WMo3Si8 (C2/m)

The starting structure is that of MoSi2 (I4/mmm), with 1/4 of the Mo replaced by W in one ordered arrangement.

VASP relaxed the cell in r2SCAN, with PBE PAW potentials (Si, Mo_sv, W_sv), a 450 eV cutoff, Gaussian smearing of 0.1 eV. A copy was also relaxed with PBEsol (VASP) and the machine-learned potential SevenNet-l3i5.

Computing times, on virtual CPUs of a shared Intel Xeon server
Method | k-points | One run
r2SCAN (VASP) | 10×10×3 | not given
r2SCAN (GPAW) | 10×10×3 | 6.4 min on 8 CPUs
PBEsol (VASP) | 10×10×3 | not given
SevenNet-l3i5 | n/a | 1.3 s on 1 CPU
One run is the wall time to compute the 12-atom cell from scratch, at fixed geometry with those k-points, plus any analysis of its bands, orbitals and charges, which differs between methods.

The density of states is a broadened average over interpolated bands, and can be 20% or more from the value at the Fermi level itself.

Method | Formation energy (eV/atom) | Volume per atom (Å³) | Bulk modulus (GPa) | Density of states within 0.4 eV of E_F (states/eV per atom)
r2SCAN | −0.424 | 13.39 | n/a | 0.09
PBEsol | −0.565 | 13.31 | n/a | 0.12
SevenNet-l3i5 | −0.478 | 13.63 | 206 | n/a

It has no band gap in r2SCAN.

At 0 K, SevenNet-l3i5 finds no imaginary vibration in a supercell of 48 atoms.

The crystal is monoclinic (C2/m). Its primitive cell in fractional coordinates:
a, b, c = 4.518, 4.518, 12.396 Å; α, β, γ = 105.65°, 105.65°, 41.56°
Si 0.5021 0.5021 0.1666
Si 0.749 0.749 0.084
Si 0.7516 0.7516 0.4162
Si 0.999 0.999 0.3342
Si 0.001 0.001 0.6658
Si 0.2484 0.2484 0.5838
Si 0.251 0.251 0.916
Si 0.4979 0.4979 0.8334
Mo 0.2504 0.2504 0.2502
Mo 0.5 0.5 0.5
Mo 0.7496 0.7496 0.7498
W 0 0 0